Relaxed structures: Ba2AuSbTe4

In Ba2AuSbTe4, every Te atom was replaced by S or Se. Each began in the structure of Ba2AuSbTe4, and the atoms and the lattice relaxed within its symmetry.

Ba2AuSbTe4 (Pmmm), unstable to distortion according to a learned potential, relaxed in PBEsol (VASP):
{"group": "Pmmm", "cell": {"a": 4.644, "b": 6.516, "c": 9.253}, "sites": [["Au", "1h", 0.5, 0.5, 0.5], ["Ba", "2q", 0, 0, 0.2538], ["Sb", "1f", 0.5, 0.5, 0], ["Te", "1b", 0.5, 0, 0], ["Te", "1d", 0.5, 0, 0.5], ["Te", "2r", 0, 0.5, 0.2437]]}

Ba2AuSbS4 (Pmmm), unstable to distortion according to a learned potential, relaxed in PBEsol (VASP):
{"group": "Pmmm", "cell": {"a": 4.195, "b": 5.356, "c": 9.894}, "sites": [["Au", "1h", 0.5, 0.5, 0.5], ["Ba", "2q", 0, 0, 0.2722], ["S", "1b", 0.5, 0, 0], ["S", "1d", 0.5, 0, 0.5], ["S", "2r", 0, 0.5, 0.1711], ["Sb", "1f", 0.5, 0.5, 0]]}

Ba2AuSbSe4 (Pmmm), unstable to distortion according to a learned potential, relaxed in r2SCAN (VASP):
{"group": "Pmmm", "cell": {"a": 4.43, "b": 5.957, "c": 9.606}, "sites": [["Au", "1h", 0.5, 0.5, 0.5], ["Ba", "2q", 0, 0, 0.2603], ["Sb", "1f", 0.5, 0.5, 0], ["Se", "1b", 0.5, 0, 0], ["Se", "1d", 0.5, 0, 0.5], ["Se", "2r", 0, 0.5, 0.195]]}

Ba2AuSbSe4 (Pmmm), unstable to distortion according to a learned potential, relaxed in PBEsol (VASP):
{"group": "Pmmm", "cell": {"a": 4.38, "b": 5.958, "c": 9.212}, "sites": [["Au", "1h", 0.5, 0.5, 0.5], ["Ba", "2q", 0, 0, 0.2593], ["Sb", "1f", 0.5, 0.5, 0], ["Se", "1b", 0.5, 0, 0], ["Se", "1d", 0.5, 0, 0.5], ["Se", "2r", 0, 0.5, 0.207]]}
